Pd6AuAg (P4/mmm)

This crystal was derived from Pd6AuCu (P4/mmm) by replacing Cu by Ag.

The geometry is from r2SCAN (500 eV cutoff) under symmetry constraints. Values from the hybrid HISS+SOC, PBEsol and the machine-learned potential PET-MAD-S 1.6 follow a separate relaxation.

Computing times, on virtual CPUs of a shared Intel Xeon server
Method | k-points | One run
r2SCAN | 10×10×5 | 2.1 min on 1 CPU
PBEsol | 10×10×5 | 2.6 min on 1 CPU
r2SCAN+SOC | 10×10×5 | 3 min on 2 CPUs
HISS+SOC | 8×8×4 | 5.4 min on 16 CPUs
PET-MAD-S 1.6 | n/a | under 1 s on 1 CPU
PBEsol+DMFT (w2dynamics) | 10×10×6 | not given
One run is the wall time to compute the 8-atom cell from scratch, at fixed geometry with those k-points, plus any analysis of its bands, orbitals and charges, which differs between methods. DMFT's k-points and times are for primitive cells, which can have fewer atoms, and one run covers its bands and all the iterations of its loop.

HISS+SOC tends to make a metal's bands too wide and its moments too large, so a GGA is often nearer to measurement. HISS is a doubly range-separated hybrid on PBE, with exact exchange only at middle range. The density of states is a broadened average over interpolated bands, and can be 20% or more from the value at the Fermi level itself.

The crystal is tetragonal, P4/mmm (No. 123), with a = 3.955 Å, c = 7.916 Å. Its sites are Ag 1c (1/2, 1/2, 0); Pd 1a (0, 0, 0), 1b (0, 0, 1/2), 4i (0, 1/2, 0.249); Au 1d (1/2, 1/2, 1/2).

Property | r2SCAN | HISS+SOC | PBEsol | PET-MAD-S 1.6
Formation energy (eV/atom) | −0.053 | n/a | −0.035 | −0.021
Volume per atom (Å³) | 15.48 | 15.52 | 15.07 | 15.58
Bulk modulus (GPa) | 170 | n/a | 189 | 151
Density of states at E_F (states/eV per atom) | 0.99 | 0.71 | 1.05 | n/a
Shear modulus (GPa) | 51 | n/a | 59 | 40
Debye temperature from elasticity (K) | 269 | n/a | 288 | 241

It has no band gap in r2SCAN, and the states at the Fermi level are mainly Pd d. It has none in HISS+SOC either. With 13×13×7 k-points in place of 10×10×5, r2SCAN gives a density of states at E_F of 1.09 states/eV per atom. Dynamical mean-field theory (PBEsol+DMFT in w2dynamics; U = 5.1 eV and J = 0.7 eV on Pd d) describes the paramagnet at 600 K. Such results depend on U and J. The paramagnet is a Fermi liquid. It has a mass enhancement of 1.2 and no large unscreened d moment.

At 0 K, PET-MAD-S 1.6 finds no imaginary vibration in a supercell of 32 atoms.